Orthorhombic BaMg2Au from first principles

BaMg2Au was built from SrMg2Au (Cmcm) by replacing Sr by Ba.

Method
Structure relaxed by PBEsol in our DFT code. Relaxed separately: the hybrid HSE06 (our DFT code), the machine-learned potential MACE-MPA-0 and r2SCAN (our DFT code).

Computing times, on virtual CPUs of a shared AMD EPYC server
Method | k-points | One run
PBEsol (our DFT code) | 9×9×4 | 52 s on 1 CPU
r2SCAN (our DFT code) | 9×9×4 | 66 s on 1 CPU
r2SCAN+SOC (VASP) | 9×9×4 | not given
HSE06 (our DFT code) | 7×7×3 | 56 s on 6 CPUs
MACE-MPA-0 | n/a | under 1 s on 1 CPU
One run is the wall time to compute the 8-atom cell from scratch, at fixed geometry with those k-points, plus any analysis of its bands, orbitals and charges, which differs between methods.

HSE06 tends to make a metal's bands too wide and its moments too large, so a GGA is often nearer to measurement. The density of states is a broadened average over interpolated bands, and can be 20% or more from the value at the Fermi level itself.

Structure
The crystal is orthorhombic (Cmcm). Its primitive cell in fractional coordinates:
a, b, c = 6.195, 6.195, 8.398 Å; α, β, γ = 90°, 90°, 137.7°
Mg 0.6656 0.3344 0.0588
Mg 0.3344 0.6656 0.9412
Mg 0.3344 0.6656 0.5588
Mg 0.6656 0.3344 0.4412
Ba 0.9467 0.0533 0.25
Ba 0.0533 0.9467 0.75
Au 0.2275 0.7725 0.25
Au 0.7725 0.2275 0.75

Properties
Property | PBEsol | HSE06 | MACE-MPA-0 | r2SCAN
Formation energy (eV/atom) | −0.464 | −0.459 | −0.453 | −0.484
Volume per atom (Å³) | 27.12 | 28.72 | 29.05 | 28.49
Bulk modulus (GPa) | 35 | 29 | 30 | 32
Density of states at E_F (states/eV per atom) | 0.53 | 0.44 | n/a | 0.52
Shear modulus (GPa) | 20 | 17 | 18 | 17
Debye temperature from elasticity (K) | 203 | 189 | 193 | 192
Highest phonon at Γ (cm⁻¹) | 229 | 230 | 226 | 238

It has no band gap in PBEsol. It has none in HSE06 either.

Stability
At 0 K, PBEsol finds no imaginary vibration at the zone centre.